Relaxed structures: Ga3PAs2

Films of Ga3PAs2 with (010) faces were cut to different thicknesses. Each has the bulk's composition, and bare surfaces. Indices refer to the conventional cell of the ordered crystal (Imm2). On the cubic axes of the simpler crystal in which P and As aren't told apart, (010) is of the type {110}. The in-plane lattice was held at the bulk's, and all atoms relaxed.

The (010) surface of Ga3PAs2 (Imm2), 5.9 Å film, relaxed in r2SCAN (VASP):
6
Lattice="3.955 0 0 0 5.5921 0 0 0 16.9334" pbc="T T F"
As 0 4.206 6.254
Ga 1.978 2.97 6.886
P 1.978 1.208 8.467
Ga 0 5.41 8.467
Ga 1.978 2.97 10.048
As 0 4.206 10.679

The (010) surface of Ga3PAs2 (Imm2), 5.9 Å film, relaxed in LDA (CP2K):
6
Lattice="3.9233 0 0 0 5.5454 0 0 0 16.9334" pbc="T T F"
As 0 4.182 6.265
Ga 1.962 2.946 6.908
P 1.962 1.187 8.467
Ga 0 5.352 8.467
Ga 1.962 2.946 10.025
As 0 4.182 10.669

The (010) surface of Ga3PAs2 (Imm2), 11.8 Å film, relaxed in r2SCAN (VASP):
12
Lattice="3.955 0 0 0 5.5921 0 0 0 22.8565" pbc="T T F"
As 0 4.257 6.247
Ga 1.978 3.076 6.97
Ga 0 5.548 8.361
P 1.978 1.296 8.476
Ga 1.978 2.673 10.426
As 0 4.12 10.391
Ga 0 5.469 12.43
As 1.978 1.324 12.466
P 0 4.092 14.38
Ga 1.978 2.752 14.496
Ga 0 0.28 15.886
As 1.978 1.461 16.609

The (010) surface of Ga3PAs2 (Imm2), 11.8 Å film, relaxed in LDA (CP2K):
12
Lattice="3.9233 0 0 0 5.5454 0 0 0 22.8565" pbc="T T F"
As 0 4.232 6.289
Ga 1.962 3.055 7.021
Ga 0 5.5 8.392
P 1.962 1.279 8.505
Ga 1.962 2.647 10.433
As 0 4.083 10.399
Ga 0 5.42 12.424
As 1.962 1.31 12.457
P 0 4.051 14.352
Ga 1.962 2.727 14.464
Ga 0 0.282 15.835
As 1.962 1.459 16.567

The (010) surface of Ga3PAs2 (Imm2), 17.8 Å film, relaxed in r2SCAN (VASP):
18
Lattice="3.955 0 0 0 5.5921 0 0 0 28.7795" pbc="T T F"
As 0 4.288 6.247
Ga 1.978 3.105 6.965
Ga 0 5.575 8.364
P 1.978 1.323 8.466
Ga 1.978 2.707 10.405
As 0 4.153 10.4
As 1.978 1.338 12.43
Ga 0 5.497 12.453
Ga 1.978 2.804 14.39
P 0 4.135 14.39
As 1.978 1.338 16.35
Ga 0 5.497 16.327
Ga 1.978 2.707 18.374
As 0 4.153 18.38
P 1.978 1.323 20.314
Ga 0 5.575 20.416
Ga 1.978 3.105 21.815
As 0 4.288 22.532

The (010) surface of Ga3PAs2 (Imm2), 17.8 Å film, relaxed in LDA (CP2K):
18
Lattice="3.9233 0 0 0 5.5454 0 0 0 28.7795" pbc="T T F"
As 0 4.263 6.309
Ga 1.962 3.082 7.033
Ga 0 5.524 8.418
P 1.962 1.305 8.515
Ga 1.962 2.682 10.434
As 0 4.117 10.433
As 1.962 1.327 12.446
Ga 0 5.45 12.47
Ga 1.962 2.785 14.39
P 0 4.102 14.39
As 1.962 1.327 16.333
Ga 0 5.45 16.31
Ga 1.962 2.682 18.346
As 0 4.117 18.346
P 1.962 1.305 20.264
Ga 0 5.524 20.362
Ga 1.962 3.082 21.746
As 0 4.263 22.47
